Relaxed structures: Pt4NiCd

In Pt4NiCd, every Pt atom was replaced by Cu or Au. Each began in the structure of Pt4NiCd, and the atoms and the lattice relaxed within its symmetry.

Pt4NiCd (P4/mmm), spin-polarized, relaxed in PBEsol (VASP):
{"group": "P4/mmm", "cell": {"a": 2.788, "c": 11.416}, "sites": [["Cd", "1d", 0.5, 0.5, 0.5], ["Ni", "1a", 0, 0, 0], ["Pt", "2g", 0, 0, 0.3182], ["Pt", "2h", 0.5, 0.5, 0.1451]]}

Pt4NiCd (P4/mmm), spin-polarized, relaxed in LDA (our DFT code):
{"group": "P4/mmm", "cell": {"a": 2.767, "c": 11.301}, "sites": [["Cd", "1d", 0.5, 0.5, 0.5], ["Ni", "1a", 0, 0, 0], ["Pt", "2g", 0, 0, 0.3191], ["Pt", "2h", 0.5, 0.5, 0.1448]]}

Cu4NiCd (P4/mmm), relaxed in LDA (our DFT code):
{"group": "P4/mmm", "cell": {"a": 2.786, "c": 9.268}, "sites": [["Cd", "1d", 0.5, 0.5, 0.5], ["Cu", "2g", 0, 0, 0.2981], ["Cu", "2h", 0.5, 0.5, 0.1469], ["Ni", "1a", 0, 0, 0]]}

Au4NiCd (P4/mmm), relaxed in LDA (our DFT code):
{"group": "P4/mmm", "cell": {"a": 2.923, "c": 11.051}, "sites": [["Au", "2g", 0, 0, 0.3195], ["Au", "2h", 0.5, 0.5, 0.1407], ["Cd", "1d", 0.5, 0.5, 0.5], ["Ni", "1a", 0, 0, 0]]}

Cu4NiCd (P4/mmm), held on the lattice of Pt4NiCd, relaxed in PBEsol (VASP):
{"group": "P4/mmm", "cell": {"a": 2.788, "c": 11.416}, "sites": [["Cd", "1d", 0.5, 0.5, 0.5], ["Cu", "2g", 0, 0, 0.2865], ["Cu", "2h", 0.5, 0.5, 0.139], ["Ni", "1a", 0, 0, 0]]}

Cu4NiCd (P4/mmm), held on the lattice of Pt4NiCd, relaxed in LDA (our DFT code):
{"group": "P4/mmm", "cell": {"a": 2.767, "c": 11.301}, "sites": [["Cd", "1d", 0.5, 0.5, 0.5], ["Cu", "2g", 0, 0, 0.2819], ["Cu", "2h", 0.5, 0.5, 0.1374], ["Ni", "1a", 0, 0, 0]]}
